Relaxed structures: W3Mo2

Shear strain was applied to W3Mo2 between [001] and [010]. The strain is the decrease of the right angle between them, in hundredths of a radian. Indices refer to the conventional cell of the ordered crystal (C2/m). On the cubic axes of the simpler crystal in which Mo and W aren't told apart, [001] is of the type <210> and [010] is of the type <100>. Only the atoms relaxed in the strained cells.

W3Mo2 (C2/m), +1.5% shear strain between [001] and [010], relaxed in PBEsol (VASP):
{"group": "P-1", "cell": {"a": 3.144, "b": 5.202, "c": 5.203, "alpha": 85.12, "beta": 73.02, "gamma": 73.02}, "sites": [["Mo", "2i", 0.0999, 0.1997, 0.6002], ["W", "1d", 0.5, 0, 0], ["W", "2i", 0.3003, 0.5994, 0.7995]]}

W3Mo2 (C2/m), +3% shear strain between [001] and [010], relaxed in PBEsol (VASP):
{"group": "P-1", "cell": {"a": 3.144, "b": 5.187, "c": 5.187, "alpha": 85.43, "beta": 73.58, "gamma": 73.58}, "sites": [["Mo", "2i", 0.0997, 0.1997, 0.6001], ["W", "1d", 0.5, 0, 0], ["W", "2i", 0.3, 0.5993, 0.7995]]}

W3Mo2 (C2/m), +4.5% shear strain between [001] and [010], relaxed in PBEsol (VASP):
{"group": "P-1", "cell": {"a": 3.145, "b": 5.171, "c": 5.172, "alpha": 85.75, "beta": 74.13, "gamma": 74.13}, "sites": [["Mo", "2i", 0.0996, 0.1996, 0.6001], ["W", "1d", 0.5, 0, 0], ["W", "2i", 0.2998, 0.5993, 0.7994]]}
